Relaxed structures: Cd2SnGeAs4

One point defect at a time was put into Cd2SnGeAs4: Cd vacancy (site 1 of 2); Cd vacancy (site 2 of 2). The perfect cell has 32 atoms. Its lattice was held, and the atoms relaxed.

Cd2SnGeAs4 (I-4), relaxed in BEEF-vdW (VASP):
{"group": "I-4", "cell": {"a": 6.188, "c": 11.927}, "sites": [["As", "8g", 0.233, 0.7363, 0.3696], ["Cd", "2a", 0, 0, 0], ["Cd", "2d", 0, 0.5, 0.75], ["Ge", "2c", 0, 0.5, 0.25], ["Sn", "2b", 0, 0, 0.5]]}

Cd2SnGeAs4 (I-4), relaxed in LDA (CP2K):
{"group": "I-4", "cell": {"a": 5.967, "c": 11.559}, "sites": [["As", "8g", 0.2353, 0.737, 0.3697], ["Cd", "2a", 0, 0, 0], ["Cd", "2d", 0, 0.5, 0.75], ["Ge", "2c", 0, 0.5, 0.25], ["Sn", "2b", 0, 0, 0.5]]}

A neutral Cd vacancy (site 1 of 2) in Cd2SnGeAs4 (I-4), 32-atom cell, relaxed in r2SCAN (our DFT code):
{"group": "I-4", "cell": {"a": 8.568, "c": 23.354}, "sites": [["As", "8g", 0.0116, 0.7485, 0.3176], ["As", "8g", 0.0145, 0.2532, 0.5659], ["As", "8g", 0.0149, 0.7526, 0.8156], ["As", "8g", 0.0225, 0.2283, 0.0553], ["Cd", "2b", 0, 0, 0.5], ["Cd", "2c", 0, 0.5, 0.25], ["Cd", "2d", 0, 0.5, 0.75], ["Cd", "8g", 0.235, 0.7543, 0.1199], ["Ge", "8g", 0.2432, 0.2498, 0.1229], ["Sn", "4e", 0, 0, 0.2519], ["Sn", "4f", 0, 0.5, 0.0015]]}

A neutral Cd vacancy (site 1 of 2) in Cd2SnGeAs4 (I-4), 32-atom cell, relaxed in PBEsol (our DFT code):
{"group": "I-4", "cell": {"a": 8.516, "c": 23.334}, "sites": [["As", "8g", 0.0093, 0.7464, 0.3184], ["As", "8g", 0.0102, 0.2531, 0.5661], ["As", "8g", 0.0122, 0.7514, 0.8159], ["As", "8g", 0.0251, 0.2206, 0.0526], ["Cd", "2b", 0, 0, 0.5], ["Cd", "2c", 0, 0.5, 0.25], ["Cd", "2d", 0, 0.5, 0.75], ["Cd", "8g", 0.2293, 0.7548, 0.1186], ["Ge", "8g", 0.2436, 0.2501, 0.1225], ["Sn", "4e", 0, 0, 0.2527], ["Sn", "4f", 0, 0.5, 0.003]]}

A neutral Cd vacancy (site 1 of 2) in Cd2SnGeAs4 (I-4), 32-atom cell, relaxed in BEEF-vdW (VASP):
{"group": "I-4", "cell": {"a": 8.751, "c": 23.855}, "sites": [["As", "8g", 0.0112, 0.7483, 0.318], ["As", "8g", 0.0132, 0.254, 0.566], ["As", "8g", 0.014, 0.753, 0.8157], ["As", "8g", 0.0256, 0.2254, 0.0535], ["Cd", "2b", 0, 0, 0.5], ["Cd", "2c", 0, 0.5, 0.25], ["Cd", "2d", 0, 0.5, 0.75], ["Cd", "8g", 0.2309, 0.7546, 0.119], ["Ge", "8g", 0.2436, 0.2497, 0.1229], ["Sn", "4e", 0, 0, 0.2523], ["Sn", "4f", 0, 0.5, 0.002]]}

A neutral Cd vacancy (site 1 of 2) in Cd2SnGeAs4 (I-4), 32-atom cell, relaxed in LDA (CP2K):
{"group": "I-4", "cell": {"a": 8.439, "c": 23.118}, "sites": [["As", "8g", 0.0103, 0.7466, 0.3184], ["As", "8g", 0.0109, 0.2534, 0.5661], ["As", "8g", 0.0117, 0.7524, 0.8157], ["As", "8g", 0.0237, 0.2203, 0.0519], ["Cd", "2b", 0, 0, 0.5], ["Cd", "2c", 0, 0.5, 0.25], ["Cd", "2d", 0, 0.5, 0.75], ["Cd", "8g", 0.2299, 0.7541, 0.1188], ["Ge", "8g", 0.2427, 0.2489, 0.1222], ["Sn", "4e", 0, 0, 0.253], ["Sn", "4f", 0, 0.5, 0.0022]]}

A neutral Cd vacancy (site 2 of 2) in Cd2SnGeAs4 (I-4), 32-atom cell, relaxed in r2SCAN (our DFT code):
{"group": "I-4", "cell": {"a": 8.568, "c": 23.354}, "sites": [["As", "8g", 0.0001, 0.2379, 0.8122], ["As", "8g", 0.0005, 0.2331, 0.3099], ["As", "8g", 0.0016, 0.7339, 0.0608], ["As", "8g", 0.0046, 0.7528, 0.5493], ["Cd", "2a", 0, 0, 0], ["Cd", "2c", 0, 0.5, 0.25], ["Cd", "2d", 0, 0.5, 0.75], ["Cd", "8g", 0.2373, 0.2474, 0.6209], ["Ge", "4e", 0, 0, 0.2478], ["Ge", "4f", 0, 0.5, 0.0002], ["Sn", "8g", 0.242, 0.7519, 0.6225]]}

A neutral Cd vacancy (site 2 of 2) in Cd2SnGeAs4 (I-4), 32-atom cell, relaxed in PBEsol (our DFT code):
{"group": "I-4", "cell": {"a": 8.516, "c": 23.334}, "sites": [["As", "8g", 0.0008, 0.265, 0.0609], ["As", "8g", 0.0012, 0.7592, 0.8129], ["As", "8g", 0.0021, 0.7658, 0.3098], ["As", "8g", 0.0044, 0.7595, 0.5471], ["Cd", "2a", 0, 0, 0], ["Cd", "2c", 0, 0.5, 0.25], ["Cd", "2d", 0, 0.5, 0.75], ["Cd", "8g", 0.2341, 0.2473, 0.6201], ["Ge", "4e", 0, 0, 0.2468], ["Ge", "4f", 0, 0.5, 0.5003], ["Sn", "8g", 0.2413, 0.7531, 0.6221]]}

A neutral Cd vacancy (site 2 of 2) in Cd2SnGeAs4 (I-4), 32-atom cell, relaxed in BEEF-vdW (VASP):
{"group": "I-4", "cell": {"a": 8.751, "c": 23.855}, "sites": [["As", "8g", 0.0001, 0.7671, 0.3098], ["As", "8g", 0.0006, 0.239, 0.8126], ["As", "8g", 0.0018, 0.7341, 0.061], ["As", "8g", 0.0051, 0.7549, 0.548], ["Cd", "2a", 0, 0, 0], ["Cd", "2c", 0, 0.5, 0.25], ["Cd", "2d", 0, 0.5, 0.75], ["Cd", "8g", 0.2361, 0.2473, 0.6206], ["Ge", "4e", 0, 0, 0.2472], ["Ge", "4f", 0, 0.5, 0.0006], ["Sn", "8g", 0.2415, 0.7529, 0.6225]]}

A neutral Cd vacancy (site 2 of 2) in Cd2SnGeAs4 (I-4), 32-atom cell, relaxed in LDA (CP2K):
{"group": "I-4", "cell": {"a": 8.439, "c": 23.118}, "sites": [["As", "8g", 0.0003, 0.2653, 0.0609], ["As", "8g", 0.0004, 0.759, 0.8132], ["As", "8g", 0.0016, 0.7659, 0.3099], ["As", "8g", 0.0051, 0.7607, 0.5468], ["Cd", "2a", 0, 0, 0], ["Cd", "2c", 0, 0.5, 0.25], ["Cd", "2d", 0, 0.5, 0.75], ["Cd", "8g", 0.2339, 0.2473, 0.62], ["Ge", "4e", 0, 0, 0.2467], ["Ge", "4f", 0, 0.5, 0.5005], ["Sn", "8g", 0.2415, 0.7534, 0.6219]]}
